Relaxed structures: Hf2SnTiO8

In Hf2SnTiO8, every Ti atom was replaced by Si, V, Ge or Nb. Each began in the structure of Hf2SnTiO8, and the atoms and the lattice relaxed within its symmetry.

Hf2SnTiO8 (Cmm2), relaxed in HSE06:
{"group": "Cmm2", "cell": {"a": 6.718, "b": 6.736, "c": 6.293}, "sites": [["Hf", "2a", 0, 0, 0.2505], ["Hf", "2b", 0, 0.5, 0.9939], ["O", "4d", 0.1897, 0, 0.9868], ["O", "4d", 0.1916, 0, 0.5122], ["O", "4e", 0, 0.2945, 0.7486], ["O", "4e", 0, 0.3069, 0.2532], ["Sn", "2b", 0, 0.5, 0.5054], ["Ti", "2a", 0, 0, 0.7485]]}

Hf2SnTiO8 (Cmm2), relaxed in revPBE0:
{"group": "Cmm2", "cell": {"a": 6.745, "b": 6.762, "c": 6.311}, "sites": [["Hf", "2a", 0, 0, 0.2505], ["Hf", "2b", 0, 0.5, 0.9938], ["O", "4d", 0.1896, 0, 0.9868], ["O", "4d", 0.1915, 0, 0.5123], ["O", "4e", 0, 0.2948, 0.7486], ["O", "4e", 0, 0.3069, 0.2532], ["Sn", "2b", 0, 0.5, 0.5053], ["Ti", "2a", 0, 0, 0.7484]]}

Hf2SnSiO8 (Cmm2), relaxed in HSE06:
{"group": "Cmm2", "cell": {"a": 6.553, "b": 6.595, "c": 6.178}, "sites": [["Hf", "2a", 0, 0, 0.249], ["Hf", "2b", 0, 0.5, 0.987], ["O", "4d", 0.1831, 0, 0.9672], ["O", "4d", 0.1843, 0, 0.5278], ["O", "4e", 0, 0.2786, 0.7519], ["O", "4e", 0, 0.3093, 0.2543], ["Si", "2a", 0, 0, 0.7481], ["Sn", "2b", 0, 0.5, 0.5135]]}

Hf2SnSiO8 (Cmm2), relaxed in revPBE0:
{"group": "Cmm2", "cell": {"a": 6.58, "b": 6.62, "c": 6.196}, "sites": [["Hf", "2a", 0, 0, 0.7507], ["Hf", "2b", 0, 0.5, 0.0132], ["O", "4d", 0.1829, 0, 0.0327], ["O", "4d", 0.1842, 0, 0.4721], ["O", "4e", 0, 0.2791, 0.2482], ["O", "4e", 0, 0.3093, 0.7458], ["Si", "2a", 0, 0, 0.2517], ["Sn", "2b", 0, 0.5, 0.4868]]}

Hf2SnVO8 (Cmm2), spin-polarized, relaxed in PBEsol:
{"group": "Cmm2", "cell": {"a": 6.693, "b": 6.695, "c": 6.272}, "sites": [["Hf", "2a", 0, 0, 0.7536], ["Hf", "2b", 0, 0.5, 0.0042], ["O", "4d", 0.1913, 0, 0.0155], ["O", "4d", 0.1913, 0, 0.488], ["O", "4e", 0, 0.2868, 0.2472], ["O", "4e", 0, 0.3063, 0.7473], ["Sn", "2b", 0, 0.5, 0.492], ["V", "2a", 0, 0, 0.2543]]}

Hf2SnVO8 (Cmm2), spin-polarized, relaxed in HSE06:
{"group": "Cmm2", "cell": {"a": 6.671, "b": 6.677, "c": 6.302}, "sites": [["Hf", "2a", 0, 0, 0.2503], ["Hf", "2b", 0, 0.5, 0.995], ["O", "4d", 0.1922, 0.5, 0.2529], ["O", "4d", 0.2128, 0.5, 0.7493], ["O", "4e", 0, 0.19, 0.9855], ["O", "4e", 0, 0.1926, 0.512], ["Sn", "2b", 0, 0.5, 0.5066], ["V", "2a", 0, 0, 0.7485]]}

Hf2SnVO8 (Cmm2), spin-polarized, relaxed in revPBE0:
{"group": "Cmm2", "cell": {"a": 6.696, "b": 6.704, "c": 6.323}, "sites": [["Hf", "2a", 0, 0, 0.7495], ["Hf", "2b", 0, 0.5, 0.0051], ["O", "4d", 0.1922, 0.5, 0.7472], ["O", "4d", 0.2126, 0.5, 0.2507], ["O", "4e", 0, 0.1899, 0.0143], ["O", "4e", 0, 0.1926, 0.488], ["Sn", "2b", 0, 0.5, 0.4936], ["V", "2a", 0, 0, 0.2514]]}

Hf2SnGeO8 (Cmm2), relaxed in revPBE0:
{"group": "Cmm2", "cell": {"a": 6.682, "b": 6.689, "c": 6.294}, "sites": [["Ge", "2a", 0, 0, 0.2519], ["Hf", "2a", 0, 0, 0.7501], ["Hf", "2b", 0, 0.5, 0.0084], ["O", "4d", 0.1871, 0, 0.0205], ["O", "4d", 0.1893, 0, 0.4829], ["O", "4e", 0, 0.2889, 0.2496], ["O", "4e", 0, 0.3084, 0.7462], ["Sn", "2b", 0, 0.5, 0.4912]]}

Hf2SnNbO8 (Cmm2), unstable to distortion according to a learned potential, relaxed in PBEsol:
{"group": "Cmm2", "cell": {"a": 6.8, "b": 6.845, "c": 6.381}, "sites": [["Hf", "2a", 0, 0, 0.7526], ["Hf", "2b", 0, 0.5, 0.9989], ["Nb", "2a", 0, 0, 0.2534], ["O", "4d", 0.197, 0.5, 0.7539], ["O", "4d", 0.2061, 0.5, 0.2433], ["O", "4e", 0, 0.1918, 0.4941], ["O", "4e", 0, 0.1951, 0.007], ["Sn", "2b", 0, 0.5, 0.4986]]}

Hf2SnNbO8 (Cmm2), unstable to distortion according to a learned potential, relaxed in HSE06:
{"group": "Cmm2", "cell": {"a": 6.787, "b": 6.822, "c": 6.372}, "sites": [["Hf", "2a", 0, 0, 0.7498], ["Hf", "2b", 0, 0.5, 0.9995], ["Nb", "2a", 0, 0, 0.2527], ["O", "4d", 0.195, 0.5, 0.75], ["O", "4d", 0.204, 0.5, 0.249], ["O", "4e", 0, 0.1953, 0.0051], ["O", "4e", 0, 0.1966, 0.4953], ["Sn", "2b", 0, 0.5, 0.499]]}

Hf2SnSiO8 (Cmm2), held on the lattice of Hf2SnTiO8, relaxed in r2SCAN:
{"group": "Cmm2", "cell": {"a": 6.726, "b": 6.744, "c": 6.299}, "sites": [["Hf", "2a", 0, 0, 0.7502], ["Hf", "2b", 0, 0.5, 0.014], ["O", "4d", 0.1819, 0, 0.0321], ["O", "4d", 0.1819, 0, 0.4725], ["O", "4e", 0, 0.2815, 0.2469], ["O", "4e", 0, 0.3094, 0.7471], ["Si", "2a", 0, 0, 0.2504], ["Sn", "2b", 0, 0.5, 0.4883]]}

Hf2SnSiO8 (Cmm2), held on the lattice of Hf2SnTiO8, relaxed in PBEsol:
{"group": "Cmm2", "cell": {"a": 6.72, "b": 6.746, "c": 6.284}, "sites": [["Hf", "2a", 0, 0, 0.7514], ["Hf", "2b", 0, 0.5, 0.0139], ["O", "4d", 0.1814, 0, 0.4734], ["O", "4d", 0.1823, 0, 0.0315], ["O", "4e", 0, 0.2809, 0.245], ["O", "4e", 0, 0.3091, 0.7481], ["Si", "2a", 0, 0, 0.2504], ["Sn", "2b", 0, 0.5, 0.4884]]}

Hf2SnSiO8 (Cmm2), held on the lattice of Hf2SnTiO8, relaxed in HSE06:
{"group": "Cmm2", "cell": {"a": 6.718, "b": 6.736, "c": 6.293}, "sites": [["Hf", "2a", 0, 0, 0.2505], ["Hf", "2b", 0, 0.5, 0.9857], ["O", "4d", 0.1814, 0, 0.9677], ["O", "4d", 0.1819, 0, 0.528], ["O", "4e", 0, 0.2825, 0.752], ["O", "4e", 0, 0.3098, 0.2535], ["Si", "2a", 0, 0, 0.7494], ["Sn", "2b", 0, 0.5, 0.5118]]}

Hf2SnSiO8 (Cmm2), held on the lattice of Hf2SnTiO8, relaxed in revPBE0:
{"group": "Cmm2", "cell": {"a": 6.746, "b": 6.763, "c": 6.311}, "sites": [["Hf", "2a", 0, 0, 0.2509], ["Hf", "2b", 0, 0.5, 0.9855], ["O", "4d", 0.1811, 0, 0.9677], ["O", "4d", 0.1816, 0, 0.5281], ["O", "4e", 0, 0.2832, 0.7519], ["O", "4e", 0, 0.3098, 0.2535], ["Si", "2a", 0, 0, 0.7496], ["Sn", "2b", 0, 0.5, 0.5116]]}
